Relaxed structures: Ni3Fe

Films of Ni3Fe with (100) faces were cut to different thicknesses. Each has the bulk's composition, and bare surfaces. Indices refer to the conventional cell of the ordered crystal (Pmmn). On the hexagonal axes of the simpler crystal in which Fe and Ni aren't told apart, (100) is of the type {0001}. The in-plane lattice was held at the bulk's, and all atoms relaxed.

The (100) surface of Ni3Fe (Pmmn), 4.1 Å film, spin-polarized, relaxed in PBE:
8
Lattice="5.0223 0 0 0 4.3551 0 0 0 15.0307" pbc="T T F"
Ni 1.228 1.44 6.532
Ni 3.794 1.44 6.532
Ni 0 3.626 6.528
Fe 2.511 3.638 6.541
Fe 0 0.717 8.49
Ni 2.511 0.729 8.503
Ni 1.283 2.915 8.499
Ni 3.739 2.915 8.499

The (100) surface of Ni3Fe (Pmmn), 6.1 Å film, spin-polarized, relaxed in PBE:
12
Lattice="5.0223 0 0 0 4.3551 0 0 0 17.0615" pbc="T T F"
Ni 1.232 1.437 6.532
Ni 3.79 1.437 6.532
Ni 0 3.641 6.498
Fe 2.511 3.625 6.547
Fe 0 0.715 8.531
Ni 2.511 0.757 8.531
Ni 1.245 2.906 8.531
Ni 3.778 2.906 8.531
Ni 1.232 1.437 10.53
Ni 3.79 1.437 10.53
Fe 2.511 3.625 10.514
Ni 0 3.641 10.563

The (100) surface of Ni3Fe (Pmmn), 8.1 Å film, spin-polarized, relaxed in PBE:
16
Lattice="5.0223 0 0 0 4.3551 0 0 0 19.0922" pbc="T T F"
Ni 1.232 1.445 6.531
Ni 3.791 1.445 6.531
Ni 0 3.646 6.502
Fe 2.511 3.631 6.545
Fe 0 0.72 8.532
Ni 2.511 0.753 8.511
Ni 1.244 2.908 8.535
Ni 3.779 2.908 8.535
Ni 1.268 1.447 10.558
Ni 3.755 1.447 10.558
Ni 0 3.602 10.581
Fe 2.511 3.635 10.56
Fe 0 0.725 12.548
Ni 2.511 0.709 12.59
Ni 1.279 2.91 12.562
Ni 3.743 2.91 12.562
